Relaxed structures: HfTaS2Te2

In HfTaS2Te2, every Ta atom was replaced by Nb, Mo or W. Each began in the structure of HfTaS2Te2, and the atoms and the lattice relaxed within its symmetry.

HfTaS2Te2 (P3m1), relaxed in r2SCAN+rVV10:
{"group": "P3m1", "cell": {"a": 3.656, "c": 12.817}, "sites": [["Hf", "1a", 0, 0, 0.4864], ["S", "1c", "2/3", "1/3", 0.3794], ["S", "1c", "2/3", "1/3", 0.8813], ["Ta", "1a", 0, 0, 0.9856], ["Te", "1b", "1/3", "2/3", 0.1302], ["Te", "1b", "1/3", "2/3", 0.637]]}

HfTaS2Te2 (P3m1), relaxed in rVV10:
{"group": "P3m1", "cell": {"a": 3.692, "c": 12.834}, "sites": [["Hf", "1a", 0, 0, 0.4854], ["S", "1c", "2/3", "1/3", 0.3773], ["S", "1c", "2/3", "1/3", 0.8797], ["Ta", "1a", 0, 0, 0.9852], ["Te", "1b", "1/3", "2/3", 0.133], ["Te", "1b", "1/3", "2/3", 0.6393]]}

HfNbS2Te2 (P3m1), relaxed in r2SCAN+rVV10:
{"group": "P3m1", "cell": {"a": 3.654, "c": 12.834}, "sites": [["Hf", "1a", 0, 0, 0.4875], ["Nb", "1a", 0, 0, 0.9838], ["S", "1c", "2/3", "1/3", 0.3809], ["S", "1c", "2/3", "1/3", 0.8789], ["Te", "1b", "1/3", "2/3", 0.1305], ["Te", "1b", "1/3", "2/3", 0.6384]]}

HfNbS2Te2 (P3m1), relaxed in rVV10:
{"group": "P3m1", "cell": {"a": 3.69, "c": 12.842}, "sites": [["Hf", "1a", 0, 0, 0.4865], ["Nb", "1a", 0, 0, 0.9835], ["S", "1c", "2/3", "1/3", 0.3786], ["S", "1c", "2/3", "1/3", 0.8775], ["Te", "1b", "1/3", "2/3", 0.1332], ["Te", "1b", "1/3", "2/3", 0.6406]]}

HfMoS2Te2 (P3m1), unstable to distortion according to a learned potential, relaxed in r2SCAN+rVV10:
{"group": "P3m1", "cell": {"a": 3.591, "c": 12.748}, "sites": [["Hf", "1a", 0, 0, 0.4888], ["Mo", "1a", 0, 0, 0.9815], ["S", "1c", "2/3", "1/3", 0.3786], ["S", "1c", "2/3", "1/3", 0.8813], ["Te", "1b", "1/3", "2/3", 0.127], ["Te", "1b", "1/3", "2/3", 0.6428]]}

HfMoS2Te2 (P3m1), unstable to distortion according to a learned potential, relaxed in rVV10:
{"group": "P3m1", "cell": {"a": 3.639, "c": 12.753}, "sites": [["Hf", "1a", 0, 0, 0.4876], ["Mo", "1a", 0, 0, 0.9814], ["S", "1c", "2/3", "1/3", 0.3766], ["S", "1c", "2/3", "1/3", 0.8802], ["Te", "1b", "1/3", "2/3", 0.1299], ["Te", "1b", "1/3", "2/3", 0.6442]]}

HfWS2Te2 (P3m1), unstable to distortion according to a learned potential, relaxed in r2SCAN+rVV10:
{"group": "P3m1", "cell": {"a": 3.59, "c": 12.776}, "sites": [["Hf", "1a", 0, 0, 0.4878], ["S", "1c", "2/3", "1/3", 0.3778], ["S", "1c", "2/3", "1/3", 0.883], ["Te", "1b", "1/3", "2/3", 0.127], ["Te", "1b", "1/3", "2/3", 0.6415], ["W", "1a", 0, 0, 0.9829]]}

HfWS2Te2 (P3m1), unstable to distortion according to a learned potential, relaxed in rVV10:
{"group": "P3m1", "cell": {"a": 3.64, "c": 12.78}, "sites": [["Hf", "1a", 0, 0, 0.4868], ["S", "1c", "2/3", "1/3", 0.3759], ["S", "1c", "2/3", "1/3", 0.8817], ["Te", "1b", "1/3", "2/3", 0.1299], ["Te", "1b", "1/3", "2/3", 0.643], ["W", "1a", 0, 0, 0.9827]]}
